Relaxed structures: Sr2TiTaO6

In Sr2TiTaO6, every Ta atom was replaced by Nb or Bi. Each began in the structure of Sr2TiTaO6, and the atoms and the lattice relaxed within its symmetry.

Sr2TiBiO6 (P4/mmm), unstable to distortion according to a learned potential, relaxed in PBE (VASP):
{"group": "P4/mmm", "cell": {"a": 4.176, "c": 8.326}, "sites": [["Bi", "1a", 0, 0, 0], ["O", "2e", 0, 0.5, 0.5], ["O", "2f", 0, 0.5, 0], ["O", "2g", 0, 0, 0.2719], ["Sr", "2h", 0.5, 0.5, 0.2769], ["Ti", "1b", 0, 0, 0.5]]}

Sr2TiBiO6 (P4/mmm), held on the lattice of Sr2TiTaO6, relaxed in PBE (VASP):
{"group": "P4/mmm", "cell": {"a": 4.01, "c": 8.033}, "sites": [["Bi", "1a", 0, 0, 0], ["O", "2e", 0, 0.5, 0.5], ["O", "2f", 0, 0.5, 0], ["O", "2g", 0, 0, 0.2671], ["Sr", "2h", 0.5, 0.5, 0.2751], ["Ti", "1b", 0, 0, 0.5]]}
